Relaxed structures: Ge7Si5

In Ge7Si5, one Si atom in 10 (site 1 of 5) was replaced by Al, P or As. All runs used one cell of 24 atoms, in which the atoms and the lattice relaxed.

Al substituting for Si (site 1 of 5) in Ge7Si5 (R3), 1 in 10, relaxed in r2SCAN (VASP):
24
Lattice="-6.7933 0 0 -3.3967 5.8832 0 3.3967 1.9611 -13.0543" pbc="T T T"
Ge -1.12 1.92 -12.624
Ge -4.5 3.954 -12.624
Ge -1.174 5.893 -12.624
Ge -1.143 1.935 -10.175
Ge -4.501 3.926 -10.175
Ge -1.15 5.906 -10.175
Si 0 3.922 -9.411
Si -3.397 1.961 -9.321
Si -3.397 5.883 -9.317
Si -3.397 1.961 -6.954
Ge 0 3.922 -7.009
Si -3.397 5.883 -6.963
Ge -1.137 1.938 -6.134
Ge -4.507 3.929 -6.134
Ge -7.943 5.899 -6.134
Ge -1.135 1.963 -3.671
Ge -4.53 3.919 -3.671
Ge -7.922 5.884 -3.671
Si -3.397 1.961 -2.871
Si -3.397 5.883 -2.851
Si -6.793 3.922 -2.82
Al -3.397 1.961 -0.448
Si -6.793 3.922 -0.437
Ge -3.397 5.883 -0.438

Al substituting for Si (site 1 of 5) in Ge7Si5 (R3), 1 in 10, relaxed in PBEsol (GPAW):
24
Lattice="-6.8068 0 0 -3.4034 5.8949 0 3.4034 1.965 -13.0731" pbc="T T T"
Ge -1.122 1.924 -12.643
Ge -4.508 3.962 -12.643
Ge -1.177 5.904 -12.643
Ge -1.146 1.937 -10.19
Ge -4.507 3.934 -10.19
Ge -1.153 5.919 -10.19
Si 0 3.93 -9.433
Si -3.403 1.965 -9.329
Si -3.403 5.895 -9.326
Si -3.403 1.965 -6.961
Ge 0 3.93 -7.025
Si -3.403 5.895 -6.972
Ge -1.138 1.945 -6.142
Ge -4.519 3.937 -6.142
Ge -7.957 5.908 -6.142
Ge -1.136 1.968 -3.675
Ge -4.54 3.927 -3.675
Ge -7.938 5.895 -3.675
Si -3.403 1.965 -2.876
Si -3.403 5.895 -2.853
Si -6.807 3.93 -2.821
Al -3.403 1.965 -0.452
Si -6.807 3.93 -0.441
Ge -3.403 5.895 -0.437

P substituting for Si (site 1 of 5) in Ge7Si5 (R3), 1 in 10, relaxed in r2SCAN (VASP):
24
Lattice="-6.802 0 0 -3.401 5.8907 0 3.401 1.9636 -12.8852" pbc="T T T"
Ge -1.097 1.949 -12.501
Ge -4.541 3.966 -12.501
Ge -1.164 5.866 -12.501
Ge -1.12 1.967 -10.034
Ge -4.545 3.937 -10.034
Ge -1.137 5.877 -10.034
Si -3.401 1.964 -9.27
Si 0 3.927 -9.249
Si -3.401 5.891 -9.227
Si -3.401 1.964 -6.902
Si -3.401 5.891 -6.858
Ge 0 3.927 -6.847
Ge -1.169 1.93 -6.052
Ge -4.488 3.913 -6.052
Ge -7.947 5.938 -6.052
Ge -1.145 1.96 -3.58
Ge -4.526 3.919 -3.58
Ge -7.933 5.902 -3.58
Si -3.401 1.964 -2.752
Si -6.802 3.927 -2.82
Si -3.401 5.891 -2.833
Si -6.802 3.927 -0.479
Ge -3.401 5.891 -0.456
P -3.401 1.964 -0.428

P substituting for Si (site 1 of 5) in Ge7Si5 (R3), 1 in 10, relaxed in PBEsol (GPAW):
24
Lattice="-6.8174 0 0 -3.4087 5.904 0 3.4087 1.968 -12.8876" pbc="T T T"
Ge -1.096 1.957 -12.502
Ge -4.556 3.976 -12.502
Ge -1.166 5.874 -12.502
Ge -1.12 1.972 -10.031
Ge -4.557 3.948 -10.031
Ge -1.141 5.888 -10.031
Si -3.409 1.968 -9.279
Si 0 3.936 -9.244
Si -3.409 5.904 -9.226
Si -3.409 1.968 -6.912
Si -3.409 5.904 -6.857
Ge 0 3.936 -6.839
Ge -1.175 1.934 -6.057
Ge -4.496 3.92 -6.057
Ge -7.964 5.954 -6.057
Ge -1.15 1.964 -3.581
Ge -4.535 3.926 -3.581
Ge -7.95 5.918 -3.581
Si -6.817 3.936 -2.83
Si -3.409 5.904 -2.839
Si -3.409 1.968 -2.746
Si -6.817 3.936 -0.486
Ge -3.409 5.904 -0.454
P -3.409 1.968 -0.423

As substituting for Si (site 1 of 5) in Ge7Si5 (R3), 1 in 10, relaxed in r2SCAN (VASP):
24
Lattice="-6.8236 0 0 -3.4118 5.9094 0 3.4118 1.9698 -12.951" pbc="T T T"
Ge -4.474 3.975 -12.537
Ge -1.205 5.957 -12.537
Ge -4.556 7.797 -12.537
Ge -1.134 1.959 -10.072
Ge -4.541 3.947 -10.072
Ge -1.148 5.912 -10.072
Si -3.412 1.97 -9.284
Si 0 3.94 -9.322
Si -3.412 5.909 -9.255
Si -3.412 1.97 -6.915
Ge 0 3.94 -6.912
Si -3.412 5.909 -6.891
Ge -1.161 1.941 -6.09
Ge -4.513 3.933 -6.09
Ge -7.974 5.944 -6.09
Ge -1.137 1.97 -3.616
Ge -4.549 3.94 -3.616
Ge -7.961 5.909 -3.616
Si -3.412 1.97 -2.85
Si -3.412 5.909 -2.851
Si -6.824 3.94 -2.826
Si -6.824 3.94 -0.476
Ge -3.412 5.909 -0.466
As -3.412 1.97 -0.42

As substituting for Si (site 1 of 5) in Ge7Si5 (R3), 1 in 10, relaxed in PBEsol (GPAW):
24
Lattice="-6.8397 0 0 -3.4199 5.9234 0 3.4199 1.9745 -12.9497" pbc="T T T"
Ge -4.49 3.985 -12.533
Ge -1.206 5.965 -12.533
Ge -4.563 7.82 -12.533
Ge -1.136 1.964 -10.065
Ge -4.553 3.958 -10.065
Ge -1.151 5.925 -10.065
Si -3.42 1.974 -9.287
Si 0 3.949 -9.318
Si -3.42 5.923 -9.251
Si -3.42 1.974 -6.919
Ge 0 3.949 -6.905
Si -3.42 5.923 -6.888
Ge -1.166 1.946 -6.094
Ge -4.522 3.94 -6.094
Ge -7.991 5.96 -6.094
Ge -1.141 1.974 -3.617
Ge -4.559 3.948 -3.617
Ge -7.979 5.924 -3.617
Si -3.42 5.923 -2.858
Si -3.42 1.974 -2.846
Si -6.84 3.949 -2.834
Si -6.84 3.949 -0.483
Ge -3.42 5.923 -0.466
As -3.42 1.974 -0.415
